Trigonal MgCd2BeS4 from first principles

This crystal was derived from MgCd2ZnS4 (P3m1; itself made from CdS by substitution) by replacing Zn by Be.

We optimised the atoms and lattice with plane-wave PBEsol in GPAW, keeping the symmetry. We then ran the hybrid PBE0 (VASP) on the result. For comparison we relaxed it with the machine-learned potential PET-OMat-S.

Computing times, on virtual CPUs of a shared server
Method | k-points | One run
PBEsol (GPAW) | 7×7×2 | 96 s on 2 CPUs
PBE0 (VASP) | 4×4×1 | not given
PET-OMat-S | n/a | under 1 s on 1 CPU
One run is the wall time to compute the 8-atom cell from scratch, at fixed geometry with those k-points, plus any analysis of its bands, orbitals and charges, which differs between methods.

The formation energy's elemental references include the S8 molecule.

{"space_group": "P3m1 (No. 156)", "abc_angstrom": [3.902, 3.902, 13.015], "angles": [90, 90, 120], "sites": [["Mg", "1c", 0.6667, 0.3333, 0.2332], ["S", "1c", 0.6667, 0.3333, 0.5715], ["S", "1b", 0.3333, 0.6667, 0.8406], ["S", "1c", 0.6667, 0.3333, 0.0454], ["S", "1b", 0.3333, 0.6667, 0.3009], ["Be", "1b", 0.3333, 0.6667, 0.0002], ["Cd", "1c", 0.6667, 0.3333, 0.7623], ["Cd", "1b", 0.3333, 0.6667, 0.4919]]}

Mg has 4 S at 2.42 to 2.44 Å; Be has 4 S at 2.08 to 2.33 Å; Cd has 4 S at 2.47 to 2.49 Å.

At 0 K, PET-OMat-S finds no imaginary vibration in a supercell of 32 atoms.

Property | Method and value
Band gap (eV) | PBEsol gives 1.73, PBE0 gives 3.64
Formation energy (eV/atom) | PBEsol gives −0.854, PET-OMat-S gives −0.837
Volume per atom (Å³) | PBEsol gives 21.45, PET-OMat-S gives 22.40
Bulk modulus (GPa) | PET-OMat-S gives 58
Harmonic-mean electron mass (m_e) | PBEsol gives 0.210
Harmonic-mean hole mass (m_e) | PBEsol gives 0.57

In PBEsol the gap is direct; the valence edge is mainly S p; the conduction edge is mainly S s and Cd s.